Relaxed structures: CaRh2Al2

One point defect at a time was put into CaRh2Al2: Al vacancy (5-fold site); Rh vacancy (5-fold site). The perfect cell has 30 atoms. Its lattice was held, and the atoms relaxed.

A neutral Al vacancy (5-fold site) in CaRh2Al2 (P4/nmm), 30-atom cell, relaxed in r2SCAN (VASP):
{"group": "Cmm2", "cell": {"a": 6.053, "b": 18.158, "c": 9.828}, "sites": [["Al", "2b", 0, 0.5, 0.1073], ["Al", "4c", 0.25, 0.25, 0.5012], ["Al", "4e", 0, 0.1646, 0.1166], ["Al", "4e", 0, 0.3373, 0.8863], ["Al", "8f", 0.2372, 0.0789, 0.5054], ["Ca", "2a", 0, 0, 0.2348], ["Ca", "2b", 0, 0.5, 0.7654], ["Ca", "4e", 0, 0.1675, 0.7655], ["Ca", "4e", 0, 0.338, 0.2333], ["Rh", "2a", 0, 0, 0.6602], ["Rh", "2b", 0, 0.5, 0.3718], ["Rh", "4c", 0.25, 0.25, 0.9999], ["Rh", "4e", 0, 0.1664, 0.3731], ["Rh", "4e", 0, 0.3369, 0.6276], ["Rh", "8f", 0.2306, 0.0782, 0.9881]]}

A neutral Al vacancy (5-fold site) in CaRh2Al2 (P4/nmm), 30-atom cell, relaxed in PBEsol (VASP):
{"group": "Cmm2", "cell": {"a": 6.017, "b": 18.05, "c": 9.815}, "sites": [["Al", "2b", 0, 0.5, 0.1078], ["Al", "4c", 0.25, 0.25, 0.5004], ["Al", "4e", 0, 0.164, 0.1169], ["Al", "4e", 0, 0.3376, 0.8856], ["Al", "8f", 0.237, 0.0786, 0.5074], ["Ca", "2a", 0, 0, 0.2349], ["Ca", "2b", 0, 0.5, 0.7647], ["Ca", "4e", 0, 0.168, 0.7651], ["Ca", "4e", 0, 0.3378, 0.2332], ["Rh", "2a", 0, 0, 0.6671], ["Rh", "2b", 0, 0.5, 0.3716], ["Rh", "4c", 0.25, 0.25, 0.9998], ["Rh", "4e", 0, 0.1656, 0.3724], ["Rh", "4e", 0, 0.3365, 0.6285], ["Rh", "8f", 0.2285, 0.0772, 0.9852]]}

A neutral Rh vacancy (5-fold site) in CaRh2Al2 (P4/nmm), 30-atom cell, relaxed in r2SCAN (VASP):
{"group": "Cmm2", "cell": {"a": 6.053, "b": 18.158, "c": 9.828}, "sites": [["Al", "2a", 0, 0, 0.8879], ["Al", "2b", 0, 0.5, 0.1236], ["Al", "4c", 0.25, 0.25, 0.501], ["Al", "4e", 0, 0.1666, 0.1192], ["Al", "4e", 0, 0.3336, 0.8774], ["Al", "8f", 0.2462, 0.0831, 0.498], ["Ca", "2a", 0, 0, 0.2351], ["Ca", "2b", 0, 0.5, 0.7649], ["Ca", "4e", 0, 0.1693, 0.7635], ["Ca", "4e", 0, 0.3331, 0.2369], ["Rh", "2b", 0, 0.5, 0.3815], ["Rh", "4c", 0.25, 0.25, 0.9987], ["Rh", "4e", 0, 0.1655, 0.3746], ["Rh", "4e", 0, 0.3364, 0.6254], ["Rh", "8f", 0.2483, 0.4166, 0.9984]]}

A neutral Rh vacancy (5-fold site) in CaRh2Al2 (P4/nmm), 30-atom cell, relaxed in PBEsol (VASP):
{"group": "Cmm2", "cell": {"a": 6.017, "b": 18.05, "c": 9.815}, "sites": [["Al", "2a", 0, 0, 0.8805], ["Al", "2b", 0, 0.5, 0.1241], ["Al", "4c", 0.25, 0.25, 0.5014], ["Al", "4e", 0, 0.1664, 0.1205], ["Al", "4e", 0, 0.3336, 0.8765], ["Al", "8f", 0.2438, 0.082, 0.4999], ["Ca", "2a", 0, 0, 0.2335], ["Ca", "2b", 0, 0.5, 0.7655], ["Ca", "4e", 0, 0.1699, 0.764], ["Ca", "4e", 0, 0.3335, 0.2377], ["Rh", "2b", 0, 0.5, 0.3803], ["Rh", "4c", 0.25, 0.25, 0.9991], ["Rh", "4e", 0, 0.1654, 0.3743], ["Rh", "4e", 0, 0.3368, 0.6258], ["Rh", "8f", 0.2492, 0.4169, 0.9974]]}
